Relaxed structures: MnCoGa

In MnCoGa, every Ga atom was replaced by Al, Ge or In. Each began in the structure of MnCoGa, and the atoms and the lattice relaxed within its symmetry.

MnCoGa (I4mm), spin-polarized, relaxed in rMS-RPBEl (VASP):
{"group": "I4mm", "cell": {"a": 3.046, "c": 8.308}, "sites": [["Co", "2a", 0, 0, 0.6612], ["Ga", "2a", 0, 0, 0.3193], ["Mn", "2a", 0, 0, 0.0013]]}

MnCoGa (I4mm), spin-polarized, relaxed in r2SCAN (our DFT code):
{"group": "I4mm", "cell": {"a": 3.047, "c": 8.275}, "sites": [["Co", "2a", 0, 0, 0.6619], ["Ga", "2a", 0, 0, 0.3189], ["Mn", "2a", 0, 0, 0.001]]}

MnCoGa (I4mm), spin-polarized, relaxed in HSE06 (our DFT code) (doubtful):
{"group": "I4mm", "cell": {"a": 3.027, "c": 8.899}, "sites": [["Co", "2a", 0, 0, 0.6634], ["Ga", "2a", 0, 0, 0.313], ["Mn", "2a", 0, 0, 0.0054]]}

MnCoAl (I4mm), spin-polarized, relaxed in r2SCAN (our DFT code) (doubtful):
{"group": "I4mm", "cell": {"a": 2.997, "c": 8.598}, "sites": [["Al", "2a", 0, 0, 0.315], ["Co", "2a", 0, 0, 0.6619], ["Mn", "2a", 0, 0, 0.0049]]}

MnCoAl (I4mm), spin-polarized, relaxed in HSE06 (our DFT code) (doubtful):
{"group": "I4mm", "cell": {"a": 3.002, "c": 8.943}, "sites": [["Al", "2a", 0, 0, 0.3099], ["Co", "2a", 0, 0, 0.6645], ["Mn", "2a", 0, 0, 0.0074]]}

MnCoGe (I4mm), spin-polarized, relaxed in r2SCAN (our DFT code) (doubtful):
{"group": "I4mm", "cell": {"a": 3.101, "c": 8.234}, "sites": [["Co", "2a", 0, 0, 0.665], ["Ge", "2a", 0, 0, 0.3174], ["Mn", "2a", 0, 0, 0.9994]]}

MnCoIn (I4mm), spin-polarized, relaxed in LDA (GPAW):
{"group": "I4mm", "cell": {"a": 3.01, "c": 9.02}, "sites": [["Co", "2a", 0, 0, 0.6435], ["In", "2a", 0, 0, 0.3239], ["Mn", "2a", 0, 0, 0.0144]]}

MnCoIn (I4mm), spin-polarized, relaxed in rMS-RPBEl (VASP):
{"group": "I4mm", "cell": {"a": 3.125, "c": 9.306}, "sites": [["Co", "2a", 0, 0, 0.646], ["In", "2a", 0, 0, 0.3209], ["Mn", "2a", 0, 0, 0.0149]]}

MnCoIn (I4mm), spin-polarized, relaxed in r2SCAN (our DFT code):
{"group": "I4mm", "cell": {"a": 3.128, "c": 9.294}, "sites": [["Co", "2a", 0, 0, 0.646], ["In", "2a", 0, 0, 0.3204], ["Mn", "2a", 0, 0, 0.0154]]}

MnCoIn (I4mm), spin-polarized, relaxed in HSE06 (our DFT code):
{"group": "I4mm", "cell": {"a": 3.161, "c": 9.687}, "sites": [["Co", "2a", 0, 0, 0.6497], ["In", "2a", 0, 0, 0.3171], ["Mn", "2a", 0, 0, 0.015]]}

MnCoAl (I4mm), held on the lattice of MnCoGa, spin-polarized, relaxed in PBEsol (VASP):
{"group": "I4mm", "cell": {"a": 2.959, "c": 8.284}, "sites": [["Al", "2a", 0, 0, 0.3228], ["Co", "2a", 0, 0, 0.6558], ["Mn", "2a", 0, 0, 0.0032]]}

MnCoAl (I4mm), held on the lattice of MnCoGa, spin-polarized, relaxed in r2SCAN (our DFT code) (doubtful):
{"group": "I4mm", "cell": {"a": 3.046, "c": 8.275}, "sites": [["Al", "2a", 0, 0, 0.3177], ["Co", "2a", 0, 0, 0.6616], ["Mn", "2a", 0, 0, 0.0025]]}

MnCoAl (I4mm), held on the lattice of MnCoGa, spin-polarized, relaxed in HSE06 (our DFT code) (doubtful):
{"group": "I4mm", "cell": {"a": 3.027, "c": 8.899}, "sites": [["Al", "2a", 0, 0, 0.3101], ["Co", "2a", 0, 0, 0.6646], ["Mn", "2a", 0, 0, 0.0071]]}
